Trigonal IrNi2Cu from first principles

IrNi2Cu was derived from IrCo2Cu (R3m; itself made from Co by substitution) by replacing Co by Ni.

Structure relaxed by PBEsol in the program VASP. Also run on that structure: TPSS (VASP). Relaxed separately: the machine-learned potential PET-OMat-S.

Computing times, on virtual CPUs of a shared server
Method | k-points | One run
PBEsol (VASP) | 15×15×15 | 2.2 min on 4 CPUs
TPSS (VASP) | 15×15×15 | 15 min on 8 CPUs
PET-OMat-S | n/a | under 1 s on 1 CPU
One run is the wall time to compute the 4-atom cell from scratch, at fixed geometry with those k-points, plus any analysis of its bands, orbitals and charges, which differs between methods.

The plasma energy is the unscreened one, from the bands' slopes on the Fermi surface, which was sampled on a fine grid of its own, and not on the k-mesh. It is not the plasmon's energy, which is shifted by transitions between bands. Among metals that have been measured, Drude fits to optical data mostly come within 10% of such values for simple and noble metals. They are up to about 40% lower for transition metals and their compounds, and lower still for strongly correlated ones. The mean over directions is a root mean square. Spin-orbit coupling can matter with Ir: in tests on metals with 5d elements, it lowered the plasma energy by 5% typically and 17% at most. Bulk IrNi2Cu was computed with parallel spins. At its relaxed geometry under PBEsol, one antiparallel start ends about 20 meV per magnetic atom higher, and no other order was tried.

The crystal is trigonal (R3m). Its primitive cell in POSCAR format:
IrNi2Cu
1.0
1.2954 2.2438 0
-1.2954 2.2438 0
0 -1.4959 8.1693
Ni Cu Ir
2 1 1
Direct
0.2467 0.2467 0.7401
0.5014 0.5014 0.5041
0.7538 0.7538 0.2615
0.9981 0.9981 0.9942

Property | PBEsol | PET-OMat-S | TPSS
Formation energy (eV/atom) | 0.089 | 0.077 | n/a
Spin moment per atom (μB) | 0.35 | n/a | 0.37
Volume per atom (Å³) | 11.87 | 12.29 | n/a
Drude plasma energy (mean over directions), in eV | 5.44 | n/a | n/a

It has no band gap in PBEsol, and the states at the Fermi level are mainly Ni d and Ir d.

At 0 K, PET-OMat-S finds no imaginary vibration in a supercell of 64 atoms. In PBEsol it is unstable against its elements.